Relaxed structures: SiC

Biaxial strain was applied to SiC in the (0001) plane. Positive strain is tensile. The atoms and the rest of the lattice relaxed, so that the only stress is the imposed one.

SiC (P-6m2), relaxed in LDA (VASP):
{"group": "P-6m2", "cell": {"a": 3.078, "c": 6.443}, "sites": [["C", "1a", 0, 0, 0], ["C", "1f", "2/3", "1/3", 0.5], ["Si", "1b", 0, 0, 0.5], ["Si", "1c", "1/3", "2/3", 0]]}

SiC (P-6m2), -0.5% biaxial strain in the (0001) plane, relaxed in rev-vdW-DF2 (Quantum ESPRESSO):
{"group": "P-6m2", "cell": {"a": 3.086, "c": 6.628}, "sites": [["C", "1a", 0, 0, 0], ["C", "1f", "2/3", "1/3", 0.5], ["Si", "1b", 0, 0, 0.5], ["Si", "1c", "1/3", "2/3", 0]]}

SiC (P-6m2), -0.5% biaxial strain in the (0001) plane, relaxed in LDA (VASP):
{"group": "P-6m2", "cell": {"a": 3.063, "c": 6.455}, "sites": [["C", "1a", 0, 0, 0], ["C", "1f", "2/3", "1/3", 0.5], ["Si", "1b", 0, 0, 0.5], ["Si", "1c", "1/3", "2/3", 0]]}

SiC (P-6m2), -1% biaxial strain in the (0001) plane, relaxed in rev-vdW-DF2 (Quantum ESPRESSO):
{"group": "P-6m2", "cell": {"a": 3.071, "c": 6.631}, "sites": [["C", "1a", 0, 0, 0], ["C", "1f", "2/3", "1/3", 0.5], ["Si", "1b", 0, 0, 0.5], ["Si", "1c", "1/3", "2/3", 0]]}

SiC (P-6m2), -1% biaxial strain in the (0001) plane, relaxed in LDA (VASP):
{"group": "P-6m2", "cell": {"a": 3.048, "c": 6.465}, "sites": [["C", "1a", 0, 0, 0], ["C", "1f", "2/3", "1/3", 0.5], ["Si", "1b", 0, 0, 0.5], ["Si", "1c", "1/3", "2/3", 0]]}

SiC (P-6m2), -1.5% biaxial strain in the (0001) plane, relaxed in rev-vdW-DF2 (Quantum ESPRESSO):
{"group": "P-6m2", "cell": {"a": 3.055, "c": 6.637}, "sites": [["C", "1a", 0, 0, 0], ["C", "1f", "2/3", "1/3", 0.5], ["Si", "1b", 0, 0, 0.5], ["Si", "1c", "1/3", "2/3", 0]]}

SiC (P-6m2), -1.5% biaxial strain in the (0001) plane, relaxed in LDA (VASP):
{"group": "P-6m2", "cell": {"a": 3.032, "c": 6.475}, "sites": [["C", "1a", 0, 0, 0], ["C", "1f", "2/3", "1/3", 0.5], ["Si", "1b", 0, 0, 0.5], ["Si", "1c", "1/3", "2/3", 0]]}

SiC (P-6m2), -1.5% biaxial strain in the (0001) plane, relaxed in r2SCAN+rVV10 (VASP):
{"group": "P-6m2", "cell": {"a": 3.032, "c": 6.818}, "sites": [["C", "1a", 0, 0, 0], ["C", "1f", "2/3", "1/3", 0.5], ["Si", "1b", 0, 0, 0.5], ["Si", "1c", "1/3", "2/3", 0]]}

SiC (P-6m2), -1.5% biaxial strain in the (0001) plane, other dimensions held, relaxed in rev-vdW-DF2 (Quantum ESPRESSO):
{"group": "P-6m2", "cell": {"a": 3.055, "c": 6.618}, "sites": [["C", "1a", 0, 0, 0], ["C", "1f", "2/3", "1/3", 0.5], ["Si", "1b", 0, 0, 0.5], ["Si", "1c", "1/3", "2/3", 0]]}

SiC (P-6m2), -1.5% biaxial strain in the (0001) plane, other dimensions held, relaxed in LDA (VASP):
{"group": "P-6m2", "cell": {"a": 3.032, "c": 6.443}, "sites": [["C", "1a", 0, 0, 0], ["C", "1f", "2/3", "1/3", 0.5], ["Si", "1b", 0, 0, 0.5], ["Si", "1c", "1/3", "2/3", 0]]}
